VZnPt7 (Imm2)

VZnPt7 was derived from VPd8 (I4/mmm) by replacing Pd by Zn, then replacing 87.5% of the Zn by Pt in an ordered pattern.

Method
Structure relaxed by r2SCAN in a DFT program. Relaxed separately: the hybrid HSE06, the machine-learned potential MACE-MPA-0 and the hybrid HISS.

Computing times, on virtual CPUs of a shared AMD EPYC server
Method | k-points | One run
r2SCAN | 10×10×10 | 3.2 min on 2 CPUs
r2SCAN+rVV10 | 10×10×10 | 1.9 min on 2 CPUs
HSE06 | 10×10×10 | 2.7 min on 16 CPUs
HISS | 10×10×10 | 3.1 min on 16 CPUs
MACE-MPA-0 | n/a | under 1 s on 1 CPU
One run is the wall time to compute the 9-atom cell from scratch, at fixed geometry with those k-points, plus any analysis of its bands, orbitals and charges, which differs between methods.

HSE06 tends to make a metal's bands too wide and its moments too large, so a GGA is often nearer to measurement. HISS tends to make a metal's bands too wide and its moments too large, so a GGA is often nearer to measurement. HISS is a doubly range-separated hybrid on PBE, with exact exchange only at middle range. The density of states is a broadened average over interpolated bands, and can be 20% or more from the value at the Fermi level itself.

Structure
Orthorhombic, Imm2 (No. 44), with a = 3.832 Å, b = 8.400 Å, c = 8.285 Å
V 2a (0, 0, 0.991)
Pt 4d (0, 0.339, 0.340), 4d (0, 0.343, 0.664), 4d (0, 0.331, 0.997), 2a (0, 0, 0.670)
Zn 2a (0, 0, 0.337)

Properties
Property | r2SCAN | HSE06 | MACE-MPA-0 | HISS
Formation energy (eV/atom) | −0.379 | −0.431 | −0.346 | n/a
Volume per atom (Å³) | 14.82 | 14.70 | 15.12 | 14.55
Bulk modulus (GPa) | n/a | n/a | 235 | n/a
Density of states within 0.4 eV of E_F (states/eV per atom) | 0.71 | 0.50 | n/a | 0.46

It has no band gap in r2SCAN, and the states at the Fermi level are mainly Pt d and V d. It has none in HSE06 or HISS either.

Stability
At 0 K, MACE-MPA-0 finds no imaginary vibration in a supercell of 72 atoms. Its r2SCAN energy of mixing from VZn8 and VPt8 in the I4/mmm structure is −123 meV/atom.